Relaxed structures: GeSe

In a sheet of GeSe, every Ge atom was replaced by Sn or Pb. Each began in the structure of GeSe, and the atoms and the in-plane lattice relaxed within its symmetry.

A sheet of SnSe, held on the lattice of GeSe, relaxed in PBEsol (GPAW):
4
Lattice="0 -4.0488 0 3.9453 0 0 0 0 15.7108" pbc="T T F"
Sn 0.986 -0.251 6.155
Se 2.959 -2.276 6.835
Se 0.986 -0.251 8.876
Sn 2.959 -2.275 9.556
